Relaxed structures: NbSe2

Sheets with different numbers of (0001) layers were taken from layered NbSe2, stacked as in the bulk. Each sheet stands free in vacuum, and its atoms and in-plane lattice relaxed.

A sheet of NbSe2 (P-6m2), 4 layers, relaxed in PBE+D3(BJ) (GPAW):
12
Lattice="3.4179 0 0 -1.7089 2.96 0 0 0 34.7927" pbc="T T F"
Se 1.709 0.987 6.429
Nb 0 0 8.132
Se 1.709 0.987 9.8
Se 0 1.973 12.549
Nb 0 0 14.221
Se 0 1.973 15.908
Se 0 0 18.76
Nb 1.709 0.987 20.441
Se 0 0 22.126
Se 0 1.973 25.004
Nb 0 0 26.682
Se 0 1.973 28.375
